Relaxed structures: Y2FeIr4P3

In Y2FeIr4P3, one Fe atom in 4 was replaced by Cr or Ni. All runs used one cell of 40 atoms, in which the atoms and the lattice relaxed.

Y2FeIr4P3 (P-4m2), spin-polarized, relaxed in r2SCAN:
{"group": "P-4m2", "cell": {"a": 4.032, "c": 9.87}, "sites": [["Fe", "1a", 0, 0, 0], ["Ir", "1c", 0.5, 0.5, 0.5], ["Ir", "1d", 0, 0, 0.5], ["Ir", "2g", 0, 0.5, 0.8673], ["P", "1b", 0.5, 0.5, 0], ["P", "2g", 0, 0.5, 0.6379], ["Y", "2g", 0, 0.5, 0.2477]]}

Y2FeIr4P3 (P-4m2), spin-polarized, relaxed in PBEsol:
{"group": "P-4m2", "cell": {"a": 4.008, "c": 9.785}, "sites": [["Fe", "1a", 0, 0, 0], ["Ir", "1c", 0.5, 0.5, 0.5], ["Ir", "1d", 0, 0, 0.5], ["Ir", "2g", 0, 0.5, 0.8699], ["P", "1b", 0.5, 0.5, 0], ["P", "2g", 0, 0.5, 0.6386], ["Y", "2g", 0, 0.5, 0.2472]]}

Y2FeIr4P3 (P-4m2), spin-polarized, relaxed in HSE06:
{"group": "P-4m2", "cell": {"a": 4.018, "c": 9.866}, "sites": [["Fe", "1a", 0, 0, 0], ["Ir", "1c", 0.5, 0.5, 0.5], ["Ir", "1d", 0, 0, 0.5], ["Ir", "2g", 0, 0.5, 0.8656], ["P", "1b", 0.5, 0.5, 0], ["P", "2g", 0, 0.5, 0.6374], ["Y", "2g", 0, 0.5, 0.2479]]}

Y2FeIr4P3 (P-4m2), spin-polarized, relaxed in HSE12:
{"group": "P-4m2", "cell": {"a": 4.013, "c": 9.866}, "sites": [["Fe", "1a", 0, 0, 0], ["Ir", "1c", 0.5, 0.5, 0.5], ["Ir", "1d", 0, 0, 0.5], ["Ir", "2g", 0, 0.5, 0.8649], ["P", "1b", 0.5, 0.5, 0], ["P", "2g", 0, 0.5, 0.6373], ["Y", "2g", 0, 0.5, 0.2482]]}

Cr substituting for Fe in Y2FeIr4P3 (P-4m2), 1 in 4, spin-polarized, relaxed in r2SCAN:
{"group": "I-4m2", "cell": {"a": 8.061, "c": 19.753}, "sites": [["Cr", "2a", 0, 0, 0], ["Fe", "2b", 0, 0, 0.5], ["Fe", "4f", 0, 0.5, 0.5012], ["Ir", "2c", 0, 0.5, 0.25], ["Ir", "2d", 0, 0.5, 0.75], ["Ir", "4e", 0, 0, 0.25], ["Ir", "8h", 0.2498, 0.2502, 0.75], ["Ir", "8i", 0, 0.2496, 0.9344], ["Ir", "8i", 0, 0.2509, 0.4343], ["P", "8g", 0.249, 0.249, 0], ["P", "8i", 0, 0.2496, 0.819], ["P", "8i", 0, 0.2497, 0.3192], ["Y", "8i", 0, 0.2478, 0.6244], ["Y", "8i", 0, 0.2514, 0.1246]]}

Cr substituting for Fe in Y2FeIr4P3 (P-4m2), 1 in 4, spin-polarized, relaxed in PBEsol (doubtful):
{"group": "I-4m2", "cell": {"a": 8.019, "c": 19.576}, "sites": [["Cr", "2a", 0, 0, 0], ["Fe", "2b", 0, 0, 0.5], ["Fe", "4f", 0, 0.5, 0.5012], ["Ir", "2c", 0, 0.5, 0.25], ["Ir", "2d", 0, 0.5, 0.75], ["Ir", "4e", 0, 0, 0.2499], ["Ir", "8h", 0.2499, 0.2501, 0.75], ["Ir", "8i", 0, 0.2508, 0.4356], ["Ir", "8i", 0, 0.2508, 0.9352], ["P", "8g", 0.249, 0.249, 0], ["P", "8i", 0, 0.2498, 0.8192], ["P", "8i", 0, 0.2499, 0.3196], ["Y", "8i", 0, 0.2477, 0.6241], ["Y", "8i", 0, 0.252, 0.1244]]}

Ni substituting for Fe in Y2FeIr4P3 (P-4m2), 1 in 4, spin-polarized, relaxed in r2SCAN:
{"group": "I-4m2", "cell": {"a": 8.071, "c": 19.669}, "sites": [["Fe", "2b", 0, 0, 0.5], ["Fe", "4f", 0, 0.5, 0.5007], ["Ir", "2c", 0, 0.5, 0.25], ["Ir", "2d", 0, 0.5, 0.75], ["Ir", "4e", 0, 0, 0.2495], ["Ir", "8h", 0.2498, 0.2502, 0.75], ["Ir", "8i", 0, 0.2478, 0.9347], ["Ir", "8i", 0, 0.2501, 0.4338], ["Ni", "2a", 0, 0, 0], ["P", "8g", 0.2493, 0.2493, 0.5], ["P", "8i", 0, 0.2501, 0.8194], ["P", "8i", 0, 0.2504, 0.3188], ["Y", "8i", 0, 0.2502, 0.6238], ["Y", "8i", 0, 0.2503, 0.1233]]}

Ni substituting for Fe in Y2FeIr4P3 (P-4m2), 1 in 4, spin-polarized, relaxed in PBEsol:
{"group": "I-4m2", "cell": {"a": 8.021, "c": 19.53}, "sites": [["Fe", "2b", 0, 0, 0.5], ["Fe", "4f", 0, 0.5, 0.0002], ["Ir", "2c", 0, 0.5, 0.25], ["Ir", "2d", 0, 0.5, 0.75], ["Ir", "4e", 0, 0, 0.2498], ["Ir", "8h", 0.2499, 0.2501, 0.75], ["Ir", "8i", 0, 0.2494, 0.9356], ["Ir", "8i", 0, 0.2498, 0.4346], ["Ni", "2a", 0, 0, 0], ["P", "8g", 0.2491, 0.2491, 0.5], ["P", "8i", 0, 0.2499, 0.8197], ["P", "8i", 0, 0.2503, 0.3191], ["Y", "8i", 0, 0.2495, 0.123], ["Y", "8i", 0, 0.2505, 0.6235]]}

Ni substituting for Fe in Y2FeIr4P3 (P-4m2), 1 in 4, spin-polarized, relaxed in HSE06:
{"group": "I-4m2", "cell": {"a": 8.042, "c": 19.644}, "sites": [["Fe", "2b", 0, 0, 0.5], ["Fe", "4f", 0, 0.5, 0.5021], ["Ir", "2c", 0, 0.5, 0.25], ["Ir", "2d", 0, 0.5, 0.75], ["Ir", "4e", 0, 0, 0.2495], ["Ir", "8h", 0.2498, 0.2502, 0.75], ["Ir", "8i", 0, 0.2459, 0.9338], ["Ir", "8i", 0, 0.2509, 0.4333], ["Ni", "2a", 0, 0, 0], ["P", "8g", 0.2497, 0.2497, 0.5], ["P", "8i", 0, 0.2504, 0.8192], ["P", "8i", 0, 0.2505, 0.3188], ["Y", "8i", 0, 0.2503, 0.6238], ["Y", "8i", 0, 0.2511, 0.1236]]}

Ni substituting for Fe in Y2FeIr4P3 (P-4m2), 1 in 4, spin-polarized, relaxed in HSE12:
{"group": "I-4m2", "cell": {"a": 8.031, "c": 19.643}, "sites": [["Fe", "2b", 0, 0, 0.5], ["Fe", "4f", 0, 0.5, 0.5026], ["Ir", "2c", 0, 0.5, 0.25], ["Ir", "2d", 0, 0.5, 0.75], ["Ir", "4e", 0, 0, 0.2495], ["Ir", "8h", 0.2499, 0.2501, 0.75], ["Ir", "8i", 0, 0.2457, 0.9333], ["Ir", "8i", 0, 0.2513, 0.4332], ["Ni", "2a", 0, 0, 0], ["P", "8g", 0.2499, 0.2499, 0.5], ["P", "8i", 0, 0.2505, 0.819], ["P", "8i", 0, 0.2506, 0.3188], ["Y", "8i", 0, 0.2501, 0.6239], ["Y", "8i", 0, 0.2514, 0.1238]]}
